Relaxed structures: Sc5IrNi4

Films of Sc5IrNi4 with (110) faces were cut to different thicknesses. Each has the bulk's composition, and bare surfaces. The in-plane lattice was held at the bulk's, and all atoms relaxed.

The (110) surface of Sc5IrNi4 (P4/mmm), 4.4 Å film, relaxed in r2SCAN:
20
Lattice="15.8583 0 0 0 4.4641 0 0 0 15.212" pbc="T T F"
Sc 0 2.232 6.437
Sc 3.2 2.232 6.447
Sc 6.401 2.232 6.409
Sc 9.457 2.232 6.409
Sc 12.658 2.232 6.447
Ir 7.929 0 6.623
Ni 1.59 0 6.881
Ni 4.797 0 6.867
Ni 11.061 0 6.867
Ni 14.268 0 6.881
Ni 1.59 2.232 8.331
Ni 4.797 2.232 8.345
Ni 11.061 2.232 8.345
Ni 14.268 2.232 8.331
Ir 7.929 2.232 8.589
Sc 0 0 8.775
Sc 3.2 0 8.765
Sc 6.401 0 8.803
Sc 9.457 0 8.803
Sc 12.658 0 8.765

The (110) surface of Sc5IrNi4 (P4/mmm), 4.4 Å film, relaxed in PBEsol:
20
Lattice="15.7805 0 0 0 4.4239 0 0 0 15.212" pbc="T T F"
Sc 0 2.212 6.436
Sc 3.18 2.212 6.447
Sc 6.366 2.212 6.409
Sc 9.414 2.212 6.409
Sc 12.6 2.212 6.447
Ir 7.89 0 6.641
Ni 1.58 0 6.888
Ni 4.768 0 6.876
Ni 11.012 0 6.876
Ni 14.201 0 6.888
Ni 1.58 2.212 8.324
Ni 4.768 2.212 8.336
Ni 11.012 2.212 8.336
Ni 14.201 2.212 8.324
Ir 7.89 2.212 8.571
Sc 0 0 8.776
Sc 3.18 0 8.765
Sc 6.366 0 8.803
Sc 9.414 0 8.803
Sc 12.6 0 8.765

The (110) surface of Sc5IrNi4 (P4/mmm), 6.6 Å film, relaxed in r2SCAN:
30
Lattice="15.8583 0 0 0 4.4641 0 0 0 17.4239" pbc="T T F"
Sc 6.377 2.232 6.386
Sc 9.481 2.232 6.386
Sc 0 2.232 6.489
Sc 3.179 2.232 6.493
Sc 12.679 2.232 6.493
Ir 7.929 0 6.573
Ni 4.76 0 6.707
Ni 11.098 0 6.707
Ni 1.596 0 6.751
Ni 14.263 0 6.751
Sc 0 0 8.712
Sc 3.2 0 8.712
Sc 6.355 0 8.712
Sc 9.503 0 8.712
Sc 12.659 0 8.712
Ni 1.615 2.232 8.712
Ni 4.791 2.232 8.712
Ir 7.929 2.232 8.712
Ni 11.067 2.232 8.712
Ni 14.244 2.232 8.712
Ni 1.596 0 10.673
Ni 4.76 0 10.717
Ni 11.098 0 10.717
Ni 14.263 0 10.673
Ir 7.929 0 10.851
Sc 0 2.232 10.935
Sc 3.179 2.232 10.931
Sc 12.679 2.232 10.931
Sc 6.377 2.232 11.038
Sc 9.481 2.232 11.038

The (110) surface of Sc5IrNi4 (P4/mmm), 6.6 Å film, relaxed in PBEsol:
30
Lattice="15.7805 0 0 0 4.4239 0 0 0 17.4239" pbc="T T F"
Sc 6.346 2.212 6.4
Sc 9.434 2.212 6.4
Sc 0 2.212 6.506
Sc 3.165 2.212 6.512
Sc 12.616 2.212 6.512
Ir 7.89 0 6.594
Ni 4.733 0 6.721
Ni 11.047 0 6.721
Ni 1.586 0 6.764
Ni 14.194 0 6.764
Sc 0 0 8.712
Sc 3.182 0 8.712
Sc 6.318 0 8.712
Sc 9.462 0 8.712
Sc 12.598 0 8.712
Ni 1.601 2.212 8.712
Ni 4.764 2.212 8.712
Ir 7.89 2.212 8.712
Ni 11.017 2.212 8.712
Ni 14.179 2.212 8.712
Ni 1.586 0 10.66
Ni 4.733 0 10.703
Ni 11.047 0 10.703
Ni 14.194 0 10.66
Ir 7.89 0 10.83
Sc 0 2.212 10.918
Sc 3.165 2.212 10.912
Sc 12.616 2.212 10.912
Sc 6.346 2.212 11.024
Sc 9.434 2.212 11.024
